Relaxed structures: BiRuO3

In BiRuO3, every Ru atom was replaced by Al, Sc or Fe. Each began in the structure of BiRuO3, and the atoms and the lattice relaxed within its symmetry.

BiScO3 (P4mm), unstable to distortion according to a learned potential, relaxed in PBEsol (VASP):
{"group": "P4mm", "cell": {"a": 3.802, "c": 4.928}, "sites": [["Bi", "1b", 0.5, 0.5, 0.053], ["O", "1a", 0, 0, 0.8699], ["O", "2c", 0, 0.5, 0.3207], ["Sc", "1a", 0, 0, 0.4778]]}
